Computed properties of H2InI2Br3 (P1)

H2InI2Br3 was built from H2GaCl5 (P1) by replacing Ga by In, then replacing Cl by I, then replacing 60% of the I by Br in an ordered pattern.

Structure relaxed by r2SCAN+D3(BJ) in our DFT code. Also run on that structure: G0W0@r2SCAN (VASP).

Computing times, on virtual CPUs of a shared Intel Xeon server
Method | k-points | One run
r2SCAN+D3(BJ) (our DFT code) | 5×4×4 | 2.9 min on 2 CPUs
r2SCAN+D4 (our DFT code) | 5×4×4 | 2.6 min on 1 CPU
RS-DDH (VASP) | 3×2×2 | not given
HSE06+D3(BJ) (our DFT code) | 3×2×2 | 3.1 min on 1 CPU
G0W0@r2SCAN (VASP) | 3×2×2 | not given
evGW0@r2SCAN (VASP) | 3×2×2 | not given
One run is the wall time to compute the 8-atom cell from scratch, at fixed geometry with those k-points, plus any analysis of its bands, orbitals and charges, which differs between methods. One run of RS-DDH (VASP) leaves out the run for its permittivity. Semilocal runs correct the energies, forces and stresses of HSE06+D3(BJ) (our DFT code) for a coarse k-mesh, and a single run's time leaves them out.

The G0W0@r2SCAN gap is rough, as its basis and k-mesh aren't fully converged. Spin-orbit coupling is left out of the properties listed below, though the crystal holds I. The formation energy's elemental references include the Br2 molecule and the I2 molecule.

The crystal is triclinic (P1). Its primitive cell in extended XYZ format, in Å:
8
Lattice="5.7176 0.0184 0.1482 2.8573 6.7734 -0.4309 2.9329 0.8054 6.665" pbc="T T T"
H 8.328 6.118 5.979
H 8.378 3.252 4.034
Br 4.27 2.732 5.783
Br 4.299 4.953 0.389
Br 4.184 0.895 2.164
I 7.174 3.837 3.105
I 9.806 6.55 4.54
In 5.527 0.227 0.206

Property | r2SCAN+D3(BJ) | G0W0@r2SCAN
Band gap (eV) | 2.86 | 4.80
Formation energy (eV/atom) | −0.649 | n/a
Volume per atom (Å³) | 32.14 | n/a

In r2SCAN+D3(BJ) the gap is direct; the valence edge is mainly I p and Br p; the conduction edge is mainly In s and Br p. The self-consistent evGW0@r2SCAN in the program VASP gives a band gap of 5.09 eV. Local-orbital PBEsol+D3(BJ) in the program SIESTA disagrees on the volume per atom, giving 27.42 Å³. VdW-DF2 in the program VASP has no result, as its relaxation didn't settle in 14 steps.

At 0 K, r2SCAN+D3(BJ) finds no imaginary vibration at the zone centre. Its r2SCAN+D3(BJ) energy of mixing from H2InI5 and H2InBr5 in the P1 structure is +11 meV/atom.